Relaxed structures: Mg6YTi

In Mg6YTi, one Y atom in 4 was replaced by Sc or La. All runs used one cell of 32 atoms, in which the atoms and the lattice relaxed.

Mg6YTi (P4/mmm), spin-polarized, relaxed in PBEsol:
{"group": "P4/mmm", "cell": {"a": 6.417, "c": 4.369}, "sites": [["Mg", "2f", 0, 0.5, 0], ["Mg", "4k", 0.2627, 0.2627, 0.5], ["Ti", "1c", 0.5, 0.5, 0], ["Y", "1a", 0, 0, 0]]}

Mg6YTi (P4/mmm), spin-polarized, relaxed in HSE06 (doubtful):
{"group": "P4/mmm", "cell": {"a": 6.571, "c": 4.303}, "sites": [["Mg", "2f", 0, 0.5, 0], ["Mg", "4k", 0.2623, 0.2623, 0.5], ["Ti", "1c", 0.5, 0.5, 0], ["Y", "1a", 0, 0, 0]]}

Sc substituting for Y in Mg6YTi (P4/mmm), 1 in 4, spin-polarized, relaxed in PBEsol:
{"group": "I4/mmm", "cell": {"a": 9.005, "c": 17.522}, "sites": [["Mg", "8f", 0.25, 0.25, 0.25], ["Mg", "8h", 0.2469, 0.2469, 0], ["Mg", "16n", 0, 0.2578, 0.1238], ["Mg", "16n", 0, 0.2642, 0.3756], ["Sc", "2a", 0, 0, 0], ["Ti", "4c", 0, 0.5, 0], ["Ti", "4d", 0, 0.5, 0.25], ["Y", "2b", 0, 0, 0.5], ["Y", "4e", 0, 0, 0.2513]]}

Sc substituting for Y in Mg6YTi (P4/mmm), 1 in 4, spin-polarized, relaxed in HSE06 (doubtful):
{"group": "I4/mmm", "cell": {"a": 9.231, "c": 17.22}, "sites": [["Mg", "8f", 0.25, 0.25, 0.25], ["Mg", "8h", 0.2471, 0.2471, 0], ["Mg", "16n", 0, 0.2571, 0.1237], ["Mg", "16n", 0, 0.2639, 0.3757], ["Sc", "2a", 0, 0, 0], ["Ti", "4c", 0, 0.5, 0], ["Ti", "4d", 0, 0.5, 0.25], ["Y", "2b", 0, 0, 0.5], ["Y", "4e", 0, 0, 0.2512]]}

La substituting for Y in Mg6YTi (P4/mmm), 1 in 4, spin-polarized, relaxed in PBEsol:
{"group": "I4/mmm", "cell": {"a": 9.142, "c": 17.44}, "sites": [["La", "2a", 0, 0, 0], ["Mg", "8f", 0.25, 0.25, 0.25], ["Mg", "8h", 0.2478, 0.2478, 0.5], ["Mg", "16n", 0, 0.2618, 0.3748], ["Mg", "16n", 0, 0.2673, 0.126], ["Ti", "4c", 0, 0.5, 0], ["Ti", "4d", 0, 0.5, 0.25], ["Y", "2b", 0, 0, 0.5], ["Y", "4e", 0, 0, 0.2498]]}

La substituting for Y in Mg6YTi (P4/mmm), 1 in 4, spin-polarized, relaxed in HSE06 (doubtful):
{"group": "I4/mmm", "cell": {"a": 9.354, "c": 17.212}, "sites": [["La", "2a", 0, 0, 0], ["Mg", "8f", 0.25, 0.25, 0.25], ["Mg", "8h", 0.2477, 0.2477, 0.5], ["Mg", "16n", 0, 0.2615, 0.3749], ["Mg", "16n", 0, 0.2671, 0.1261], ["Ti", "4c", 0, 0.5, 0], ["Ti", "4d", 0, 0.5, 0.25], ["Y", "2b", 0, 0, 0.5], ["Y", "4e", 0, 0, 0.2504]]}
